Relaxed structures: PtAuIn4

Films of PtAuIn4 with (11-20) faces were cut to different thicknesses. Each has the bulk's composition, and bare surfaces. Indices refer to the conventional cell of the ordered crystal (R-3m). On the cubic axes of the simpler crystal in which Pt and Au aren't told apart, (11-20) is of the type {110}. The in-plane lattice was held at the bulk's, and all atoms relaxed.

PtAuIn4 (R-3m), relaxed in PBE:
{"group": "R-3m", "cell": {"a": 4.639, "c": 22.835}, "sites": [["Au", "3a", 0, 0, 0], ["In", "6c", 0, 0, 0.1282], ["In", "6c", 0, 0, 0.3784], ["Pt", "3b", 0, 0, 0.5]]}

The (11-20) surface of PtAuIn4 (R-3m), 4.6 Å film, relaxed in PBE:
12
Lattice="8.0686 0.0007 0 -2.6681 7.5795 0 0 0 15.3199" pbc="T T F"
In 6.654 0.862 6.403
In 4.011 2.744 6.352
In 1.39 4.836 6.352
In -1.254 6.719 6.403
Au -1.334 3.79 6.533
Pt 4.034 0 6.787
Pt 2.7 3.79 8.533
Au 0 0 8.787
In 0.08 2.929 8.917
In 5.32 4.651 8.917
In 2.724 1.046 8.968
In 2.677 6.534 8.968

The (11-20) surface of PtAuIn4 (R-3m), 7.0 Å film, relaxed in PBE:
18
Lattice="8.0686 0.0007 0 -2.6681 7.5795 0 0 0 17.6397" pbc="T T F"
In 6.669 0.859 6.287
In -1.268 6.721 6.287
In 3.959 2.789 6.424
In 1.441 4.791 6.424
Au -1.334 3.79 6.52
Pt 4.034 0 6.632
Au 0 0 8.82
In 2.714 0.96 8.82
In 0.068 2.851 8.82
Pt 2.7 3.79 8.82
In 5.332 4.729 8.82
In 2.687 6.62 8.82
Pt 4.034 0 11.007
Au -1.334 3.79 11.12
In 3.959 2.789 11.216
In 1.441 4.791 11.216
In 6.669 0.859 11.353
In -1.268 6.721 11.353

The (11-20) surface of PtAuIn4 (R-3m), 9.3 Å film, relaxed in PBE:
24
Lattice="8.0686 0.0007 0 -2.6681 7.5795 0 0 0 19.9596" pbc="T T F"
In 6.679 0.809 6.315
In -1.278 6.771 6.315
In 3.961 2.757 6.428
Au -1.334 3.79 6.45
In 1.439 4.823 6.428
Pt 4.034 0 6.639
In 0.072 2.838 8.738
In 5.328 4.742 8.738
Pt 2.7 3.79 8.777
Au 0 0 8.863
In 2.725 0.954 8.866
In 2.676 6.626 8.866
In 4.01 2.836 11.094
Au -1.334 3.79 11.097
In 1.391 4.744 11.094
Pt 4.034 0 11.183
In 6.663 0.952 11.222
In -1.262 6.628 11.222
Pt 2.7 3.79 13.321
Au 0 0 13.51
In 2.773 1.033 13.532
In 2.627 6.547 13.532
In 0.056 2.981 13.644
In 5.345 4.599 13.644
